Relaxed structures: La3V2N6

In La3V2N6, every V atom was replaced by Fe, Co or Ni. Each began in the structure of La3V2N6, and the atoms and the lattice relaxed within its symmetry.

La3V2N6 (I4/mmm), relaxed in r2SCAN (VASP):
{"group": "I4/mmm", "cell": {"a": 3.901, "c": 19.991}, "sites": [["La", "2a", 0, 0, 0], ["La", "4e", 0, 0, 0.1773], ["N", "4e", 0, 0, 0.3068], ["N", "8g", 0, 0.5, 0.087], ["V", "4e", 0, 0, 0.3964]]}

La3V2N6 (I4/mmm), relaxed in PBEsol (VASP):
{"group": "I4/mmm", "cell": {"a": 3.867, "c": 19.802}, "sites": [["La", "2a", 0, 0, 0], ["La", "4e", 0, 0, 0.1776], ["N", "4e", 0, 0, 0.3067], ["N", "8g", 0, 0.5, 0.0866], ["V", "4e", 0, 0, 0.3972]]}

La3Fe2N6 (I4/mmm), spin-polarized, relaxed in PBEsol (VASP):
{"group": "I4/mmm", "cell": {"a": 3.793, "c": 19.803}, "sites": [["Fe", "4e", 0, 0, 0.3965], ["La", "2a", 0, 0, 0], ["La", "4e", 0, 0, 0.179], ["N", "4e", 0, 0, 0.305], ["N", "8g", 0, 0.5, 0.0874]]}

La3Co2N6 (I4/mmm), spin-polarized, relaxed in PBEsol (VASP):
{"group": "I4/mmm", "cell": {"a": 3.748, "c": 19.943}, "sites": [["Co", "4e", 0, 0, 0.3972], ["La", "2a", 0, 0, 0], ["La", "4e", 0, 0, 0.181], ["N", "4e", 0, 0, 0.3042], ["N", "8g", 0, 0.5, 0.0866]]}

La3Ni2N6 (I4/mmm), relaxed in PBEsol (VASP):
{"group": "I4/mmm", "cell": {"a": 3.776, "c": 19.967}, "sites": [["La", "2a", 0, 0, 0], ["La", "4e", 0, 0, 0.1811], ["N", "4e", 0, 0, 0.3024], ["N", "8g", 0, 0.5, 0.0873], ["Ni", "4e", 0, 0, 0.3952]]}

La3Fe2N6 (I4/mmm), held on the lattice of La3V2N6, spin-polarized, relaxed in r2SCAN (VASP):
{"group": "I4/mmm", "cell": {"a": 3.901, "c": 19.991}, "sites": [["Fe", "4e", 0, 0, 0.3962], ["La", "2a", 0, 0, 0], ["La", "4e", 0, 0, 0.1777], ["N", "4e", 0, 0, 0.3054], ["N", "8g", 0, 0.5, 0.088]]}

La3Fe2N6 (I4/mmm), held on the lattice of La3V2N6, spin-polarized, relaxed in PBEsol (VASP):
{"group": "I4/mmm", "cell": {"a": 3.867, "c": 19.802}, "sites": [["Fe", "4e", 0, 0, 0.3959], ["La", "2a", 0, 0, 0], ["La", "4e", 0, 0, 0.1779], ["N", "4e", 0, 0, 0.305], ["N", "8g", 0, 0.5, 0.0878]]}
